Relaxed structures: Hf2TiMoSi2

Films of Hf2TiMoSi2 were cut with (010) or (100) faces. Each has the bulk's composition, and bare surfaces. Indices refer to the conventional cell of the ordered crystal (P21/m). The in-plane lattice was held at the bulk's, and all atoms relaxed.

Hf2TiMoSi2 (P21/m), relaxed in r2SCAN:
{"group": "P2_1/m", "cell": {"a": 6.927, "b": 3.536, "c": 8.217, "beta": 90.23}, "sites": [["Hf", "2e", 0.046, 0.75, 0.6678], ["Hf", "2e", 0.461, 0.25, 0.1696], ["Mo", "2e", 0.3691, 0.25, 0.5609], ["Si", "2e", 0.2446, 0.25, 0.8625], ["Si", "2e", 0.257, 0.75, 0.363], ["Ti", "2e", 0.1296, 0.75, 0.0645]]}

Hf2TiMoSi2 (P21/m), relaxed in PBEsol:
{"group": "P2_1/m", "cell": {"a": 6.886, "b": 3.509, "c": 8.174, "beta": 90.33}, "sites": [["Hf", "2e", 0.0467, 0.75, 0.6671], ["Hf", "2e", 0.4595, 0.25, 0.1696], ["Mo", "2e", 0.3695, 0.25, 0.5614], ["Si", "2e", 0.2455, 0.25, 0.8629], ["Si", "2e", 0.2562, 0.75, 0.3625], ["Ti", "2e", 0.1287, 0.75, 0.0646]]}

The (010) surface of Hf2TiMoSi2 (P21/m), 10.5 Å film, relaxed in r2SCAN:
36
Lattice="8.2166 0.0064 0 -0.0322 6.9267 0 0 0 21.773" pbc="T T F"
Ti 0.561 0.837 6.348
Si 3.025 1.726 6.417
Si 1.083 5.207 6.373
Hf 5.464 0.434 6.636
Hf 6.808 3.813 6.626
Mo 3.449 4.174 6.642
Si 7.173 1.713 8.193
Hf 1.392 3.195 8.218
Si 5.157 5.196 8.212
Ti 7.646 6.039 8.194
Hf 2.678 6.602 8.203
Mo 4.623 2.549 8.272
Hf 5.509 0.329 10
Ti 0.536 0.893 10.017
Si 2.976 1.762 10.02
Hf 6.804 3.749 9.995
Mo 3.574 4.374 10.026
Si 1.08 5.228 10.01
Mo 4.611 2.559 11.747
Si 7.104 1.705 11.763
Hf 1.381 3.185 11.778
Si 5.209 5.172 11.753
Ti 7.649 6.041 11.756
Hf 2.675 6.605 11.773
Mo 3.561 4.384 13.501
Hf 5.506 0.332 13.57
Ti 0.539 0.894 13.579
Si 3.027 1.738 13.561
Hf 6.793 3.738 13.555
Si 1.011 5.22 13.58
Mo 4.736 2.759 15.131
Hf 1.376 3.12 15.147
Hf 2.72 6.499 15.137
Si 7.101 1.726 15.4
Si 5.159 5.207 15.356
Ti 7.623 6.096 15.425

The (010) surface of Hf2TiMoSi2 (P21/m), 10.5 Å film, relaxed in PBEsol:
36
Lattice="8.174 -0.0011 0 -0.0384 6.8855 0 0 0 21.773" pbc="T T F"
Ti 0.568 0.829 6.391
Si 3.005 1.728 6.449
Si 1.088 5.168 6.415
Hf 5.422 0.401 6.662
Hf 6.765 3.811 6.65
Mo 3.457 4.173 6.682
Si 7.132 1.704 8.201
Hf 1.381 3.164 8.236
Ti 7.602 5.999 8.209
Hf 2.668 6.566 8.222
Mo 4.604 2.527 8.293
Si 5.14 5.161 8.258
Hf 5.479 0.329 10.01
Ti 0.53 0.883 10.017
Si 2.955 1.746 10.027
Hf 6.767 3.723 10.004
Mo 3.547 4.341 10.03
Si 1.066 5.192 10.014
Mo 4.589 2.544 11.743
Si 5.18 5.138 11.746
Si 7.069 1.692 11.759
Hf 1.369 3.161 11.769
Ti 7.606 6.001 11.756
Hf 2.657 6.555 11.763
Si 2.996 1.723 13.515
Hf 6.754 3.721 13.537
Mo 3.531 4.358 13.48
Hf 5.468 0.318 13.551
Ti 0.533 0.885 13.564
Si 1.004 5.181 13.572
Mo 4.679 2.711 15.091
Hf 1.371 3.073 15.123
Hf 2.714 6.483 15.111
Si 5.131 5.156 15.324
Si 7.048 1.717 15.358
Ti 7.568 6.055 15.382

The (100) surface of Hf2TiMoSi2 (P21/m), 13.8 Å film, relaxed in r2SCAN:
24
Lattice="3.536 0 0 0 8.2166 0 0 0 26.1277" pbc="T T F"
Hf 0.884 2.692 6.784
Ti 0.884 7.739 7.025
Si 0.884 5.292 7.841
Si 2.652 1.043 7.916
Mo 2.652 3.618 8.694
Hf 2.652 6.864 9.322
Hf 0.884 1.416 9.92
Mo 0.884 4.655 10.501
Si 2.652 3.039 11.291
Si 0.884 7.117 11.378
Ti 2.652 0.572 12.17
Hf 2.652 5.52 12.737
Hf 0.884 2.772 13.391
Ti 0.884 7.72 13.958
Si 2.652 1.175 14.749
Si 0.884 5.253 14.836
Mo 2.652 3.637 15.627
Hf 2.652 6.876 16.208
Hf 0.884 1.428 16.806
Mo 0.884 4.674 17.434
Si 0.884 7.249 18.212
Si 2.652 3 18.287
Ti 2.652 0.553 19.102
Hf 2.652 5.6 19.344

The (100) surface of Hf2TiMoSi2 (P21/m), 13.8 Å film, relaxed in PBEsol:
24
Lattice="3.5088 0 0 0 8.174 0 0 0 26.1277" pbc="T T F"
Hf 0.877 2.675 6.812
Ti 0.877 7.695 7.047
Si 0.877 5.262 7.861
Si 2.632 1.03 7.958
Mo 2.632 3.588 8.721
Hf 2.632 6.816 9.333
Hf 0.877 1.401 9.946
Mo 0.877 4.628 10.509
Si 2.632 3.014 11.307
Si 0.877 7.078 11.381
Ti 2.632 0.565 12.181
Hf 2.632 5.485 12.735
Hf 0.877 2.764 13.393
Ti 0.877 7.683 13.947
Si 2.632 1.171 14.747
Si 0.877 5.235 14.82
Mo 2.632 3.621 15.619
Hf 2.632 6.848 16.181
Hf 0.877 1.433 16.795
Mo 0.877 4.661 17.407
Si 0.877 7.218 18.17
Si 2.632 2.987 18.266
Ti 2.632 0.554 19.08
Hf 2.632 5.574 19.316
